Hexagonal HfTaAlC from first principles

HfTaAlC was built from TiCrAlC (P63mc; itself made from Ti2AlC by substitution) by replacing Ti by Hf, then replacing Cr by Ta.

VASP relaxed the cell in PBE, with PBE PAW potentials (C, Al, Hf_pv, Ta_pv), a 520 eV cutoff, Gaussian smearing of 0.1 eV. A copy was also relaxed with the machine-learned potential PET-OMat-S.

Computing times, on virtual CPUs of a shared server
Method | k-points | One run
PBE (VASP) | 15×15×3 | 1.8 min on 1 CPU
LAK (VASP) | 15×15×3 | 2.8 min on 2 CPUs
PET-OMat-S | n/a | under 1 s on 1 CPU
One run is the wall time to compute the 8-atom cell from scratch, at fixed geometry with those k-points, plus any analysis of its bands, orbitals and charges, which differs between methods.

The density of states is a broadened average over interpolated bands, and can be 20% or more from the value at the Fermi level itself. The formation energy's elemental references include diamond-cubic C.

data_HfTaAlC
_symmetry_space_group_name_H-M 'P63mc'
_symmetry_Int_Tables_number 186
_cell_length_a 3.167
_cell_length_b 3.167
_cell_length_c 14.215
_cell_angle_alpha 90
_cell_angle_beta 90
_cell_angle_gamma 120
loop_
_atom_site_label
_atom_site_fract_x
_atom_site_fract_y
_atom_site_fract_z
C1 0 0 0.0037
Al1 0.3333 0.6667 0.2456
Hf1 0.6667 0.3333 0.4114
Ta1 0.6667 0.3333 0.0893

Property | Method and value
Formation energy (eV/atom) | PBE gives −0.669, PET-OMat-S gives −0.657
Volume per atom (Å³) | PBE gives 15.44, PET-OMat-S gives 15.51
Bulk modulus (GPa) | PET-OMat-S gives 160
Density of states at E_F (states/eV per atom) | PBE gives 0.30

It has no band gap in PBE, and the states at the Fermi level are mainly Ta d and Hf d.

At 0 K, PET-OMat-S finds no imaginary vibration in a supercell of 32 atoms.